Relaxed structures: Mg4La4BiSb3O2

In Mg4La4BiSb3O2, every Sb atom was replaced by P or As. Each began in the structure of Mg4La4BiSb3O2, and the atoms and the lattice relaxed within its symmetry.

Mg4La4BiSb3O2 (Amm2), relaxed in optPBE-vdW (VASP):
{"group": "Amm2", "cell": {"a": 6.432, "b": 6.431, "c": 16.299}, "sites": [["Bi", "2a", 0, 0, 0.3707], ["La", "2a", 0, 0, 0.1619], ["La", "2a", 0, 0, 0.8353], ["La", "2b", 0.5, 0, 0.3351], ["La", "2b", 0.5, 0, 0.6643], ["Mg", "8f", 0.2522, 0.2493, 0.0008], ["O", "2a", 0, 0, 0.0003], ["O", "2b", 0.5, 0, 0.5002], ["Sb", "2a", 0, 0, 0.6288], ["Sb", "2b", 0.5, 0, 0.1292], ["Sb", "2b", 0.5, 0, 0.8711]]}

Mg4La4BiSb3O2 (Amm2), relaxed in r2SCAN+D3(BJ)-ATM (our DFT code):
{"group": "Amm2", "cell": {"a": 6.356, "b": 6.356, "c": 16.217}, "sites": [["Bi", "2a", 0, 0, 0.3719], ["La", "2a", 0, 0, 0.1631], ["La", "2a", 0, 0, 0.8341], ["La", "2b", 0.5, 0, 0.334], ["La", "2b", 0.5, 0, 0.6653], ["Mg", "8f", 0.2521, 0.2492, 0.0008], ["O", "2a", 0, 0, 0.0003], ["O", "2b", 0.5, 0, 0.5003], ["Sb", "2a", 0, 0, 0.6275], ["Sb", "2b", 0.5, 0, 0.1279], ["Sb", "2b", 0.5, 0, 0.8723]]}

Mg4La4BiP3O2 (Amm2), relaxed in PBEsol (our DFT code):
{"group": "Amm2", "cell": {"a": 6.021, "b": 6.02, "c": 15.581}, "sites": [["Bi", "2a", 0, 0, 0.6267], ["La", "2a", 0, 0, 0.1735], ["La", "2a", 0, 0, 0.8373], ["La", "2b", 0.5, 0, 0.3304], ["La", "2b", 0.5, 0, 0.6735], ["Mg", "8f", 0.2568, 0.2451, 0.9968], ["O", "2a", 0, 0, 0.9995], ["O", "2b", 0.5, 0, 0.4966], ["P", "2a", 0, 0, 0.3735], ["P", "2b", 0.5, 0, 0.1271], ["P", "2b", 0.5, 0, 0.8745]]}

Mg4La4BiP3O2 (Amm2), relaxed in optPBE-vdW (VASP):
{"group": "Amm2", "cell": {"a": 6.085, "b": 6.084, "c": 15.842}, "sites": [["Bi", "2a", 0, 0, 0.6256], ["La", "2a", 0, 0, 0.175], ["La", "2a", 0, 0, 0.8364], ["La", "2b", 0.5, 0, 0.3294], ["La", "2b", 0.5, 0, 0.6749], ["Mg", "8f", 0.2569, 0.245, 0.9968], ["O", "2a", 0, 0, 0.9987], ["O", "2b", 0.5, 0, 0.496], ["P", "2a", 0, 0, 0.3748], ["P", "2b", 0.5, 0, 0.1253], ["P", "2b", 0.5, 0, 0.8765]]}

Mg4La4BiP3O2 (Amm2), relaxed in r2SCAN+D3(BJ)-ATM (our DFT code):
{"group": "Amm2", "cell": {"a": 6.031, "b": 6.031, "c": 15.733}, "sites": [["Bi", "2a", 0, 0, 0.6252], ["La", "2a", 0, 0, 0.1749], ["La", "2a", 0, 0, 0.8362], ["La", "2b", 0.5, 0, 0.3295], ["La", "2b", 0.5, 0, 0.6747], ["Mg", "8f", 0.2567, 0.245, 0.9969], ["O", "2a", 0, 0, 0.9987], ["O", "2b", 0.5, 0, 0.4961], ["P", "2a", 0, 0, 0.3755], ["P", "2b", 0.5, 0, 0.1246], ["P", "2b", 0.5, 0, 0.877]]}

Mg4La4BiP3O2 (Amm2), relaxed in HSE06 (our DFT code):
{"group": "Amm2", "cell": {"a": 6.04, "b": 6.039, "c": 15.749}, "sites": [["Bi", "2a", 0, 0, 0.3741], ["La", "2a", 0, 0, 0.1635], ["La", "2a", 0, 0, 0.8258], ["La", "2b", 0.5, 0, 0.3259], ["La", "2b", 0.5, 0, 0.6698], ["Mg", "8f", 0.2566, 0.2451, 0.0031], ["O", "2a", 0, 0, 0.0014], ["O", "2b", 0.5, 0, 0.5039], ["P", "2a", 0, 0, 0.6254], ["P", "2b", 0.5, 0, 0.1239], ["P", "2b", 0.5, 0, 0.8741]]}

Mg4La4BiAs3O2 (Amm2), relaxed in PBEsol (our DFT code):
{"group": "Amm2", "cell": {"a": 6.106, "b": 6.105, "c": 15.75}, "sites": [["As", "2a", 0, 0, 0.373], ["As", "2b", 0.5, 0, 0.1275], ["As", "2b", 0.5, 0, 0.8733], ["Bi", "2a", 0, 0, 0.6279], ["La", "2a", 0, 0, 0.1713], ["La", "2a", 0, 0, 0.8371], ["La", "2b", 0.5, 0, 0.3315], ["La", "2b", 0.5, 0, 0.6713], ["Mg", "8f", 0.2552, 0.2465, 0.9977], ["O", "2a", 0, 0, 0.9992], ["O", "2b", 0.5, 0, 0.4972]]}

Mg4La4BiAs3O2 (Amm2), relaxed in optPBE-vdW (VASP):
{"group": "Amm2", "cell": {"a": 6.175, "b": 6.174, "c": 16.03}, "sites": [["As", "2a", 0, 0, 0.3741], ["As", "2b", 0.5, 0, 0.1261], ["As", "2b", 0.5, 0, 0.8748], ["Bi", "2a", 0, 0, 0.6267], ["La", "2a", 0, 0, 0.1728], ["La", "2a", 0, 0, 0.8361], ["La", "2b", 0.5, 0, 0.3304], ["La", "2b", 0.5, 0, 0.6729], ["Mg", "8f", 0.2552, 0.2466, 0.9977], ["O", "2a", 0, 0, 0.9986], ["O", "2b", 0.5, 0, 0.4967]]}

Mg4La4BiAs3O2 (Amm2), relaxed in r2SCAN+D3(BJ)-ATM (our DFT code):
{"group": "Amm2", "cell": {"a": 6.11, "b": 6.11, "c": 15.908}, "sites": [["As", "2a", 0, 0, 0.6248], ["As", "2b", 0.5, 0, 0.1243], ["As", "2b", 0.5, 0, 0.8748], ["Bi", "2a", 0, 0, 0.3739], ["La", "2a", 0, 0, 0.1643], ["La", "2a", 0, 0, 0.8271], ["La", "2b", 0.5, 0, 0.327], ["La", "2b", 0.5, 0, 0.6697], ["Mg", "8f", 0.2551, 0.2464, 0.0023], ["O", "2a", 0, 0, 0.0014], ["O", "2b", 0.5, 0, 0.5033]]}

Mg4La4BiAs3O2 (Amm2), relaxed in HSE06 (our DFT code):
{"group": "Amm2", "cell": {"a": 6.123, "b": 6.123, "c": 15.929}, "sites": [["As", "2a", 0, 0, 0.3743], ["As", "2b", 0.5, 0, 0.1263], ["As", "2b", 0.5, 0, 0.8748], ["Bi", "2a", 0, 0, 0.6268], ["La", "2a", 0, 0, 0.1723], ["La", "2a", 0, 0, 0.8361], ["La", "2b", 0.5, 0, 0.331], ["La", "2b", 0.5, 0, 0.6723], ["Mg", "8f", 0.255, 0.2465, 0.9977], ["O", "2a", 0, 0, 0.9985], ["O", "2b", 0.5, 0, 0.4967]]}

Mg4La4BiAs3O2 (Amm2), held on the lattice of Mg4La4BiSb3O2, relaxed in r2SCAN (our DFT code):
{"group": "Amm2", "cell": {"a": 6.388, "b": 6.388, "c": 16.282}, "sites": [["As", "2a", 0, 0, 0.3746], ["As", "2b", 0.5, 0, 0.1256], ["As", "2b", 0.5, 0, 0.876], ["Bi", "2a", 0, 0, 0.6278], ["La", "2a", 0, 0, 0.1692], ["La", "2a", 0, 0, 0.8391], ["La", "2b", 0.5, 0, 0.3335], ["La", "2b", 0.5, 0, 0.6697], ["Mg", "8f", 0.2558, 0.2469, 0.9978], ["O", "2a", 0, 0, 0.9977], ["O", "2b", 0.5, 0, 0.4958]]}

Mg4La4BiAs3O2 (Amm2), held on the lattice of Mg4La4BiSb3O2, relaxed in PBEsol (our DFT code):
{"group": "Amm2", "cell": {"a": 6.352, "b": 6.351, "c": 16.034}, "sites": [["As", "2a", 0, 0, 0.3722], ["As", "2b", 0.5, 0, 0.1282], ["As", "2b", 0.5, 0, 0.8731], ["Bi", "2a", 0, 0, 0.6297], ["La", "2a", 0, 0, 0.1673], ["La", "2a", 0, 0, 0.8405], ["La", "2b", 0.5, 0, 0.3345], ["La", "2b", 0.5, 0, 0.6679], ["Mg", "8f", 0.2559, 0.2471, 0.9979], ["O", "2a", 0, 0, 0.9988], ["O", "2b", 0.5, 0, 0.4964]]}

Mg4La4BiAs3O2 (Amm2), held on the lattice of Mg4La4BiSb3O2, relaxed in optPBE-vdW (VASP):
{"group": "Amm2", "cell": {"a": 6.431, "b": 6.431, "c": 16.301}, "sites": [["As", "2a", 0, 0, 0.6269], ["As", "2b", 0.5, 0, 0.1255], ["As", "2b", 0.5, 0, 0.873], ["Bi", "2a", 0, 0, 0.3713], ["La", "2a", 0, 0, 0.1604], ["La", "2a", 0, 0, 0.8315], ["La", "2b", 0.5, 0, 0.3308], ["La", "2b", 0.5, 0, 0.6665], ["Mg", "8f", 0.256, 0.2471, 0.0021], ["O", "2a", 0, 0, 0.0018], ["O", "2b", 0.5, 0, 0.5039]]}

Mg4La4BiAs3O2 (Amm2), held on the lattice of Mg4La4BiSb3O2, relaxed in r2SCAN+D3(BJ)-ATM (our DFT code):
{"group": "Amm2", "cell": {"a": 6.356, "b": 6.356, "c": 16.217}, "sites": [["As", "2a", 0, 0, 0.6253], ["As", "2b", 0.5, 0, 0.1241], ["As", "2b", 0.5, 0, 0.8744], ["Bi", "2a", 0, 0, 0.3724], ["La", "2a", 0, 0, 0.1614], ["La", "2a", 0, 0, 0.8303], ["La", "2b", 0.5, 0, 0.3298], ["La", "2b", 0.5, 0, 0.667], ["Mg", "8f", 0.2557, 0.2468, 0.0022], ["O", "2a", 0, 0, 0.0022], ["O", "2b", 0.5, 0, 0.5041]]}

Mg4La4BiAs3O2 (Amm2), held on the lattice of Mg4La4BiSb3O2, relaxed in HSE06 (our DFT code):
{"group": "Amm2", "cell": {"a": 6.363, "b": 6.363, "c": 16.243}, "sites": [["As", "2a", 0, 0, 0.6262], ["As", "2b", 0.5, 0, 0.1249], ["As", "2b", 0.5, 0, 0.8732], ["Bi", "2a", 0, 0, 0.3718], ["La", "2a", 0, 0, 0.1612], ["La", "2a", 0, 0, 0.8304], ["La", "2b", 0.5, 0, 0.3298], ["La", "2b", 0.5, 0, 0.6667], ["Mg", "8f", 0.2556, 0.247, 0.0022], ["O", "2a", 0, 0, 0.0024], ["O", "2b", 0.5, 0, 0.5044]]}
